Relaxed structures: Sb2STe2

Biaxial strain was applied to Sb2STe2 in the (0001) plane. Positive strain is tensile. The atoms and the rest of the lattice relaxed, so that the only stress is the imposed one.

Sb2STe2 (R3m), -0.5% biaxial strain in the (0001) plane, relaxed in PBE+D3(BJ) (VASP):
{"group": "R3m", "cell": {"a": 4.123, "c": 28.84}, "sites": [["S", "3a", 0, 0, 0.2139], ["Sb", "3a", 0, 0, 0.4016], ["Sb", "3a", 0, 0, 0.5933], ["Te", "3a", 0, 0, 0.7962], ["Te", "3a", 0, 0, 0.995]]}

Sb2STe2 (R3m), +0.5% biaxial strain in the (0001) plane, relaxed in PBE+D3(BJ) (VASP):
{"group": "R3m", "cell": {"a": 4.165, "c": 28.521}, "sites": [["S", "3a", 0, 0, 0.7861], ["Sb", "3a", 0, 0, 0.407], ["Sb", "3a", 0, 0, 0.5982], ["Te", "3a", 0, 0, 0.0051], ["Te", "3a", 0, 0, 0.2036]]}

Sb2STe2 (R3m), +1% biaxial strain in the (0001) plane, relaxed in PBE+D3(BJ) (VASP):
{"group": "R3m", "cell": {"a": 4.186, "c": 28.358}, "sites": [["S", "3a", 0, 0, 0.7862], ["Sb", "3a", 0, 0, 0.4071], ["Sb", "3a", 0, 0, 0.5981], ["Te", "3a", 0, 0, 0.0052], ["Te", "3a", 0, 0, 0.2034]]}

Sb2STe2 (R3m), +1% biaxial strain in the (0001) plane, other dimensions held, relaxed in PBE+D3(BJ) (VASP):
{"group": "R3m", "cell": {"a": 4.186, "c": 28.682}, "sites": [["S", "3a", 0, 0, 0.7852], ["Sb", "3a", 0, 0, 0.4067], ["Sb", "3a", 0, 0, 0.5987], ["Te", "3a", 0, 0, 0.005], ["Te", "3a", 0, 0, 0.2044]]}
